Relaxed structures: In2S3

Biaxial strain was applied to In2S3 in the (0001) plane. Positive strain is tensile. The atoms and the rest of the lattice relaxed, so that the only stress is the imposed one.

In2S3 (R-3c), +0.8% biaxial strain in the (0001) plane, relaxed in PBE (VASP):
{"group": "R-3c", "cell": {"a": 6.716, "c": 17.759}, "sites": [["In", "12c", 0, 0, 0.1444], ["S", "18e", 0, 0.2978, 0.25]]}

In2S3 (R-3c), +1.6% biaxial strain in the (0001) plane, relaxed in PBE (VASP):
{"group": "R-3c", "cell": {"a": 6.769, "c": 17.636}, "sites": [["In", "12c", 0, 0, 0.144], ["S", "18e", 0, 0.2978, 0.75]]}

In2S3 (R-3c), +2.4% biaxial strain in the (0001) plane, relaxed in PBE (VASP):
{"group": "R-3c", "cell": {"a": 6.823, "c": 17.517}, "sites": [["In", "12c", 0, 0, 0.1437], ["S", "18e", 0, 0.2979, 0.75]]}

In2S3 (R-3c), +2.4% biaxial strain in the (0001) plane, other dimensions held, relaxed in PBE (VASP):
{"group": "R-3c", "cell": {"a": 6.823, "c": 17.885}, "sites": [["In", "12c", 0, 0, 0.1447], ["S", "18e", 0, 0.2978, 0.75]]}
